Relaxed structures: SiC

One point defect at a time was put into SiC: C vacancy (site 1 of 3); Si-on-C antisite (site 1 of 3); C-on-Si antisite (site 1 of 3). The perfect cell has 48 atoms. Its lattice was held, and the atoms relaxed.

A neutral Si-on-C antisite (site 1 of 3) in SiC (P63mc), 48-atom cell, relaxed in PBEsol (Quantum ESPRESSO):
{"group": "P3m1", "cell": {"a": 6.157, "c": 15.104}, "sites": [["C", "1a", 0, 0, 0.0409], ["C", "1a", 0, 0, 0.7079], ["C", "1b", "1/3", "2/3", 0.3742], ["C", "1c", "2/3", "1/3", 0.2136], ["C", "1c", "2/3", "1/3", 0.5356], ["C", "3d", 0.1663, 0.3326, 0.209], ["C", "3d", 0.1664, 0.3328, 0.5405], ["C", "3d", 0.3316, 0.1658, 0.3744], ["C", "3d", 0.3337, 0.1668, 0.8747], ["C", "3d", 0.5035, 0.0069, 0.7017], ["C", "3d", 0.5042, 0.0085, 0.0475], ["Si", "1a", 0, 0, 0.1667], ["Si", "1a", 0, 0, 0.8333], ["Si", "1b", "1/3", "2/3", 0.0203], ["Si", "1b", "1/3", "2/3", 0.4992], ["Si", "1b", "1/3", "2/3", 0.8773], ["Si", "1c", "2/3", "1/3", 0.3361], ["Si", "1c", "2/3", "1/3", 0.6576], ["Si", "3d", 0.1661, 0.3321, 0.6649], ["Si", "3d", 0.1663, 0.3327, 0.3333], ["Si", "3d", 0.3315, 0.1657, 0.4982], ["Si", "3d", 0.3355, 0.1677, 0.0006], ["Si", "3d", 0.5024, 0.0049, 0.1707], ["Si", "3d", 0.5166, 0.0332, 0.8252]]}
